Relaxed structures: CdS

Films of CdS with (10-10) faces were cut to different thicknesses. Each has the bulk's composition, and bare surfaces. The in-plane lattice was held at the bulk's, and all atoms relaxed.

The (10-10) surface of CdS (P63mc), 3.6 Å film, relaxed in PBEsol (GPAW):
4
Lattice="4.1182 0 0 0 6.7027 0 0 0 14.1922" pbc="T T F"
S 2.059 4.337 6.238
Cd 0 3.19 6.918
Cd 2.059 6.541 7.274
S 0 0.986 7.955

The (10-10) surface of CdS (P63mc), 7.2 Å film, relaxed in PBEsol (GPAW):
8
Lattice="4.1182 0 0 0 6.7027 0 0 0 17.7689" pbc="T T F"
S 2.059 4.203 6.255
Cd 2.059 6.434 7.161
Cd 0 3.479 7.444
S 0 0.938 7.839
S 0 4.29 9.93
Cd 0 0.127 10.325
Cd 2.059 3.083 10.608
S 2.059 0.852 11.514

The (10-10) surface of CdS (P63mc), 10.7 Å film, relaxed in PBEsol (GPAW):
12
Lattice="4.1182 0 0 0 6.7027 0 0 0 21.3456" pbc="T T F"
S 2.059 4.133 6.289
Cd 2.059 6.386 7.118
Cd 0 3.457 7.519
S 0 0.902 7.779
S 0 4.264 9.97
Cd 0 0.088 10.204
Cd 2.059 3.44 11.141
S 2.059 0.913 11.375
S 2.059 4.253 13.567
Cd 2.059 0.106 13.827
Cd 0 3.034 14.228
S 0 0.782 15.057

The (10-10) surface of CdS (P63mc), 14.3 Å film, relaxed in PBEsol (GPAW):
16
Lattice="4.1182 0 0 0 6.7027 0 0 0 24.9223" pbc="T T F"
S 2.059 4.1 6.306
Cd 2.059 6.362 7.103
Cd 0 3.441 7.547
S 0 0.879 7.758
S 0 4.235 9.998
Cd 0 0.054 10.173
Cd 2.059 3.432 11.198
S 2.059 0.903 11.331
S 2.059 4.254 13.592
Cd 2.059 0.081 13.724
Cd 0 3.405 14.75
S 0 0.883 14.924
S 0 4.23 17.164
Cd 0 0.09 17.375
Cd 2.059 3.01 17.819
S 2.059 0.748 18.616
